Relaxed structures: In7N3P3As

In In7N3P3As, one In atom in 14 (site 3 of 7) was replaced by Zn or Pb. All runs used one cell of 28 atoms, in which the atoms and the lattice relaxed.

In7N3P3As (Cm), relaxed in HSE03:
{"group": "Cm", "cell": {"a": 12.972, "b": 3.906, "c": 11.707, "beta": 95.0}, "sites": [["As", "2a", 0.4628, 0, 0.1154], ["In", "2a", 0.0172, 0, 0.991], ["In", "2a", 0.059, 0.5, 0.3206], ["In", "2a", 0.1607, 0, 0.5509], ["In", "2a", 0.2083, 0.5, 0.8734], ["In", "2a", 0.2639, 0, 0.1297], ["In", "2a", 0.3714, 0.5, 0.4415], ["In", "2a", 0.4181, 0, 0.6862], ["N", "2a", 0.0353, 0, 0.4093], ["N", "2a", 0.1789, 0, 0.9617], ["N", "2a", 0.3277, 0, 0.5218], ["P", "2a", 0.113, 0.5, 0.672], ["P", "2a", 0.2426, 0.5, 0.2621], ["P", "2a", 0.3907, 0.5, 0.8145]]}

In7N3P3As (Cm), relaxed in HSE06:
{"group": "Cm", "cell": {"a": 12.958, "b": 3.901, "c": 11.693, "beta": 95.0}, "sites": [["As", "2a", 0.4628, 0, 0.1154], ["In", "2a", 0.0171, 0, 0.991], ["In", "2a", 0.059, 0.5, 0.3206], ["In", "2a", 0.1608, 0, 0.5509], ["In", "2a", 0.2083, 0.5, 0.8733], ["In", "2a", 0.2639, 0, 0.1298], ["In", "2a", 0.3714, 0.5, 0.4415], ["In", "2a", 0.4182, 0, 0.6862], ["N", "2a", 0.0353, 0, 0.4092], ["N", "2a", 0.1789, 0, 0.9617], ["N", "2a", 0.3277, 0, 0.5218], ["P", "2a", 0.113, 0.5, 0.672], ["P", "2a", 0.2426, 0.5, 0.2622], ["P", "2a", 0.3907, 0.5, 0.8145]]}

Zn substituting for In (site 3 of 7) in In7N3P3As (Cm), 1 in 14, relaxed in r2SCAN:
28
Lattice="6.474 1.9027 0.0008 0.0001 7.6104 0.0002 -1.1762 3.8055 11.7667" pbc="T T T"
In 6.246 5.719 0.197
In 6.247 9.501 0.22
N 4.111 5.711 0.449
N 4.104 1.9 0.463
In 3.572 3.811 1.5
In 3.614 7.605 1.553
P 1.176 3.948 2.265
P 1.202 7.469 2.272
In 0.706 1.901 3.641
P 4.647 3.803 3.829
Zn 0.72 5.712 3.787
P 4.812 7.61 3.821
In 3.832 5.748 5.24
In 3.864 9.472 5.259
N 1.661 5.714 5.55
N 1.676 9.508 5.587
In 0.992 3.828 6.497
In 0.989 7.589 6.509
N 5.308 5.714 6.922
N 5.309 9.508 6.942
In 4.89 7.604 8.006
In 4.888 11.423 7.976
P 2.44 3.806 8.643
P 2.438 7.61 8.657
In 2.044 5.701 10.254
In 2.035 9.52 10.25
As -0.553 5.7 10.424
As -0.562 9.52 10.387

Zn substituting for In (site 3 of 7) in In7N3P3As (Cm), 1 in 14, relaxed in PBEsol (doubtful: it relaxed to a cell whose proportions differ from the given one's by over 8%):
28
Lattice="6.4475 1.89 -0.0016 0.0003 7.5591 0.0002 -1.1757 3.7797 11.7485" pbc="T T T"
In 6.222 5.682 0.2
In 6.22 9.436 0.225
N 4.093 5.673 0.45
N 4.082 1.887 0.465
In 3.553 3.786 1.498
In 3.595 7.553 1.55
P 1.168 3.939 2.267
P 1.194 7.402 2.275
In 0.708 1.888 3.628
P 4.631 3.778 3.812
Zn 0.72 5.674 3.8
P 4.804 7.559 3.8
In 3.819 5.712 5.225
In 3.847 9.405 5.242
N 1.657 5.676 5.545
N 1.67 9.443 5.575
In 0.986 3.799 6.488
In 0.981 7.541 6.501
N 5.282 5.676 6.903
N 5.282 9.443 6.923
In 4.861 7.552 7.99
In 4.857 11.346 7.957
P 2.421 3.781 8.629
P 2.419 7.558 8.642
In 2.035 5.663 10.242
In 2.027 9.456 10.238
As -0.555 5.66 10.403
As -0.563 9.458 10.363

Zn substituting for In (site 3 of 7) in In7N3P3As (Cm), 1 in 14, relaxed in HSE03:
28
Lattice="6.4696 1.8987 -0.002 0.0002 7.5942 0.0003 -1.1806 3.7975 11.7847" pbc="T T T"
In 6.239 5.705 0.195
In 6.238 9.482 0.214
N 4.11 5.698 0.446
N 4.102 1.896 0.458
In 3.57 3.802 1.499
In 3.607 7.589 1.549
P 1.177 3.934 2.259
P 1.198 7.458 2.264
In 0.709 1.897 3.648
P 4.645 3.797 3.828
Zn 0.723 5.7 3.806
P 4.791 7.594 3.821
In 3.829 5.733 5.251
In 3.858 9.455 5.265
N 1.665 5.701 5.576
N 1.672 9.488 5.593
In 0.989 3.818 6.514
In 0.986 7.575 6.524
N 5.302 5.701 6.931
N 5.302 9.489 6.947
In 4.878 7.588 8.011
In 4.876 11.398 7.985
P 2.434 3.798 8.661
P 2.432 7.594 8.673
In 2.041 5.69 10.27
In 2.036 9.499 10.267
As -0.557 5.689 10.43
As -0.563 9.499 10.398

Zn substituting for In (site 3 of 7) in In7N3P3As (Cm), 1 in 14, relaxed in HSE06:
28
Lattice="6.4627 1.8964 -0.0022 0.0002 7.5851 0.0004 -1.1797 3.793 11.7713" pbc="T T T"
In 6.232 5.699 0.194
In 6.232 9.471 0.213
N 4.106 5.691 0.446
N 4.098 1.894 0.457
In 3.566 3.797 1.498
In 3.603 7.58 1.547
P 1.176 3.929 2.255
P 1.197 7.45 2.261
In 0.708 1.894 3.643
P 4.64 3.792 3.823
Zn 0.722 5.693 3.801
P 4.785 7.585 3.817
In 3.824 5.726 5.245
In 3.853 9.444 5.26
N 1.663 5.694 5.571
N 1.67 9.477 5.587
In 0.987 3.814 6.507
In 0.984 7.566 6.517
N 5.296 5.694 6.923
N 5.296 9.477 6.94
In 4.872 7.579 8.002
In 4.871 11.384 7.977
P 2.432 3.793 8.651
P 2.429 7.586 8.663
In 2.039 5.683 10.257
In 2.033 9.488 10.255
As -0.556 5.683 10.418
As -0.562 9.488 10.386

Pb substituting for In (site 3 of 7) in In7N3P3As (Cm), 1 in 14, relaxed in r2SCAN:
28
Lattice="6.5211 1.9663 0.0514 0.0007 7.8627 0 -1.0926 3.9313 11.714" pbc="T T T"
In 6.273 1.968 0.111
In 6.284 5.896 0.114
N 4.144 1.97 0.469
N 4.152 5.894 0.478
In 3.681 7.862 1.449
In 3.708 3.934 1.492
P 1.241 3.867 2.141
P 1.228 7.929 2.137
In 0.711 1.968 3.728
Pb 0.686 5.897 3.676
P 4.683 3.933 3.882
P 4.557 7.86 3.879
In 3.952 5.873 5.335
In 3.931 9.851 5.32
N 1.726 9.833 5.639
N 1.747 5.891 5.684
In 1.075 3.913 6.602
In 1.075 7.88 6.589
N 5.425 5.894 6.983
N 5.418 9.831 6.967
In 5.015 7.866 7.996
In 5.015 11.791 8.01
P 2.565 3.929 8.692
P 2.562 7.866 8.679
In 2.124 5.903 10.21
In 2.132 9.823 10.218
As -0.476 5.896 10.352
As -0.469 9.829 10.365

Pb substituting for In (site 3 of 7) in In7N3P3As (Cm), 1 in 14, relaxed in PBEsol (doubtful: it relaxed to a cell whose proportions differ from the given one's by over 8%):
28
Lattice="6.4893 1.9581 0.0456 0.0008 7.8297 0.0002 -1.0974 3.9151 11.6778" pbc="T T T"
In 6.246 1.959 0.109
In 6.252 5.872 0.113
N 4.123 1.962 0.471
N 4.127 5.869 0.477
In 3.668 7.829 1.44
In 3.69 3.917 1.481
P 1.234 3.84 2.136
P 1.225 7.906 2.136
In 0.7 1.96 3.728
Pb 0.684 5.871 3.651
P 4.653 3.916 3.862
P 4.541 7.829 3.86
In 3.926 5.85 5.309
In 3.907 9.81 5.299
N 1.717 9.791 5.629
N 1.729 5.868 5.657
In 1.061 3.899 6.578
In 1.062 7.846 6.567
N 5.383 9.79 6.941
N 5.388 5.87 6.954
In 4.981 7.833 7.964
In 4.98 11.743 7.976
P 2.54 7.831 8.65
P 2.541 3.915 8.661
In 2.112 5.878 10.179
In 2.118 9.783 10.182
As -0.48 5.873 10.32
As -0.475 9.787 10.331

Pb substituting for In (site 3 of 7) in In7N3P3As (Cm), 1 in 14, relaxed in HSE03:
28
Lattice="6.5126 1.9635 0.0429 0.0012 7.8499 0.0002 -1.1063 3.925 11.7197" pbc="T T T"
In 6.261 1.965 0.116
In 6.275 5.887 0.104
N 4.137 1.967 0.467
N 4.149 5.885 0.47
In 3.681 7.847 1.444
In 3.702 3.93 1.486
P 1.236 3.866 2.147
P 1.23 7.91 2.151
In 0.706 1.966 3.732
Pb 0.683 5.885 3.668
P 4.672 3.926 3.877
P 4.567 7.849 3.874
In 3.942 5.865 5.329
In 3.923 9.835 5.32
N 1.721 9.817 5.635
N 1.729 5.883 5.654
In 1.062 3.908 6.597
In 1.063 7.867 6.586
N 5.408 5.886 6.977
N 5.403 9.815 6.966
In 4.994 7.852 7.995
In 4.993 11.774 8.006
P 2.546 3.925 8.691
P 2.543 7.852 8.681
In 2.11 5.893 10.216
In 2.115 9.809 10.22
As -0.49 5.88 10.362
As -0.485 9.82 10.372

Pb substituting for In (site 3 of 7) in In7N3P3As (Cm), 1 in 14, relaxed in HSE06:
28
Lattice="6.5066 1.9615 0.0439 0.0014 7.8413 0.0003 -1.1034 3.9209 11.705" pbc="T T T"
In 6.259 1.962 0.107
In 6.267 5.881 0.113
N 4.136 1.965 0.465
N 4.142 5.879 0.473
In 3.676 7.84 1.443
In 3.7 3.924 1.484
P 1.237 3.863 2.148
P 1.227 7.901 2.145
In 0.705 1.963 3.727
Pb 0.682 5.881 3.664
P 4.668 3.922 3.873
P 4.564 7.84 3.869
In 3.939 5.859 5.324
In 3.92 9.824 5.314
N 1.728 5.877 5.647
N 1.721 9.805 5.628
In 1.063 3.903 6.589
In 1.063 7.859 6.578
N 5.405 5.879 6.97
N 5.399 9.805 6.957
In 4.991 7.845 7.986
In 4.99 11.761 7.998
P 2.544 3.92 8.682
P 2.544 7.844 8.67
In 2.108 5.888 10.203
In 2.115 9.798 10.208
As -0.488 5.882 10.349
As -0.483 9.8 10.359
